Relaxed structures: CdSO4

Hydrostatic pressure was applied to CdSO4. The atoms and the lattice relaxed at each pressure.

CdSO4 (Pmn21), relaxed in r2SCAN (VASP):
{"group": "Pmn2_1", "cell": {"a": 6.595, "b": 4.705, "c": 4.734}, "sites": [["Cd", "2a", 0, 0.1402, 0.0001], ["O", "2a", 0, 0.358, 0.422], ["O", "2a", 0, 0.6991, 0.7906], ["O", "4b", 0.1787, 0.8046, 0.351], ["S", "2a", 0, 0.6645, 0.4809]]}

CdSO4 (Pmn21), relaxed in LDA (GPAW):
{"group": "Pmn2_1", "cell": {"a": 6.457, "b": 4.624, "c": 4.661}, "sites": [["Cd", "2a", 0, 0.1385, 0.0011], ["O", "2a", 0, 0.3481, 0.4231], ["O", "2a", 0, 0.6974, 0.7964], ["O", "4b", 0.1825, 0.8042, 0.3469], ["S", "2a", 0, 0.6614, 0.4812]]}

CdSO4 (Pmn21), at 2 GPa, relaxed in r2SCAN (VASP):
{"group": "Pmn2_1", "cell": {"a": 6.586, "b": 4.644, "c": 4.676}, "sites": [["Cd", "2a", 0, 0.1456, 0.9938], ["O", "2a", 0, 0.3488, 0.4265], ["O", "2a", 0, 0.6966, 0.795], ["O", "4b", 0.1787, 0.7999, 0.3493], ["S", "2a", 0, 0.6603, 0.4817]]}

CdSO4 (Pmn21), at 2 GPa, relaxed in PBEsol (Quantum ESPRESSO):
{"group": "Pmn2_1", "cell": {"a": 6.548, "b": 4.653, "c": 4.693}, "sites": [["Cd", "2a", 0, 0.1451, 0.9986], ["O", "2a", 0, 0.349, 0.4264], ["O", "2a", 0, 0.6993, 0.7961], ["O", "4b", 0.1808, 0.8037, 0.3466], ["S", "2a", 0, 0.6627, 0.4814]]}

CdSO4 (Pmn21), at 2 GPa, relaxed in LDA (GPAW):
{"group": "Pmn2_1", "cell": {"a": 6.448, "b": 4.57, "c": 4.61}, "sites": [["Cd", "2a", 0, 0.143, 0.996], ["O", "2a", 0, 0.3397, 0.4272], ["O", "2a", 0, 0.6952, 0.8003], ["O", "4b", 0.1825, 0.7998, 0.3451], ["S", "2a", 0, 0.6575, 0.4818]]}

CdSO4 (Pmn21), at 2 GPa, relaxed in SCAN+rVV10 (VASP):
{"group": "Pmn2_1", "cell": {"a": 6.55, "b": 4.598, "c": 4.643}, "sites": [["Cd", "2a", 0, 0.1456, 0.9918], ["O", "2a", 0, 0.3407, 0.4297], ["O", "2a", 0, 0.6942, 0.7968], ["O", "4b", 0.1791, 0.7944, 0.3476], ["S", "2a", 0, 0.6553, 0.4821]]}

CdSO4 (Pmn21), at 4 GPa, relaxed in r2SCAN (VASP):
{"group": "Pmn2_1", "cell": {"a": 6.564, "b": 4.598, "c": 4.635}, "sites": [["Cd", "2a", 0, 0.1478, 0.9907], ["O", "2a", 0, 0.3416, 0.4298], ["O", "2a", 0, 0.6946, 0.7978], ["O", "4b", 0.1789, 0.7959, 0.3476], ["S", "2a", 0, 0.6566, 0.482]]}

CdSO4 (Pmn21), at 4 GPa, relaxed in PBEsol (Quantum ESPRESSO):
{"group": "Pmn2_1", "cell": {"a": 6.532, "b": 4.6, "c": 4.645}, "sites": [["Cd", "2a", 0, 0.1488, 0.9943], ["O", "2a", 0, 0.341, 0.4302], ["O", "2a", 0, 0.6973, 0.7996], ["O", "4b", 0.1809, 0.7995, 0.3448], ["S", "2a", 0, 0.6589, 0.482]]}

CdSO4 (Pmn21), at 4 GPa, relaxed in LDA (GPAW):
{"group": "Pmn2_1", "cell": {"a": 6.43, "b": 4.527, "c": 4.573}, "sites": [["Cd", "2a", 0, 0.1447, 0.9933], ["O", "2a", 0, 0.3328, 0.4303], ["O", "2a", 0, 0.6932, 0.8029], ["O", "4b", 0.1827, 0.7959, 0.3435], ["S", "2a", 0, 0.654, 0.4821]]}

CdSO4 (Pmn21), at 4 GPa, relaxed in SCAN+rVV10 (VASP):
{"group": "Pmn2_1", "cell": {"a": 6.517, "b": 4.566, "c": 4.617}, "sites": [["Cd", "2a", 0, 0.1438, 0.9919], ["O", "2a", 0, 0.3355, 0.4314], ["O", "2a", 0, 0.692, 0.798], ["O", "4b", 0.1797, 0.7915, 0.3461], ["S", "2a", 0, 0.6524, 0.482]]}

CdSO4 (Pmn21), at 8 GPa, relaxed in r2SCAN (VASP):
{"group": "Pmn2_1", "cell": {"a": 6.51, "b": 4.527, "c": 4.577}, "sites": [["Cd", "2a", 0, 0.1475, 0.9886], ["O", "2a", 0, 0.3295, 0.4346], ["O", "2a", 0, 0.6909, 0.8011], ["O", "4b", 0.1799, 0.7886, 0.3445], ["S", "2a", 0, 0.6499, 0.4823]]}

CdSO4 (Pmn21), at 8 GPa, relaxed in PBEsol (Quantum ESPRESSO):
{"group": "Pmn2_1", "cell": {"a": 6.482, "b": 4.522, "c": 4.582}, "sites": [["Cd", "2a", 0, 0.1499, 0.9916], ["O", "2a", 0, 0.3281, 0.4357], ["O", "2a", 0, 0.6938, 0.8034], ["O", "4b", 0.1818, 0.7918, 0.3413], ["S", "2a", 0, 0.652, 0.4823]]}

CdSO4 (Pmn21), at 8 GPa, relaxed in LDA (GPAW):
{"group": "Pmn2_1", "cell": {"a": 6.381, "b": 4.462, "c": 4.521}, "sites": [["Cd", "2a", 0, 0.1446, 0.9915], ["O", "2a", 0, 0.3212, 0.435], ["O", "2a", 0, 0.6897, 0.806], ["O", "4b", 0.1836, 0.7887, 0.3403], ["S", "2a", 0, 0.6475, 0.4824]]}

CdSO4 (Pmn21), at 8 GPa, relaxed in SCAN+rVV10 (VASP):
{"group": "Pmn2_1", "cell": {"a": 6.482, "b": 4.508, "c": 4.542}, "sites": [["Cd", "2a", 0, 0.1452, 0.9861], ["O", "2a", 0, 0.3265, 0.4346], ["O", "2a", 0, 0.6878, 0.8035], ["O", "4b", 0.1801, 0.7869, 0.3443], ["S", "2a", 0, 0.6476, 0.4827]]}
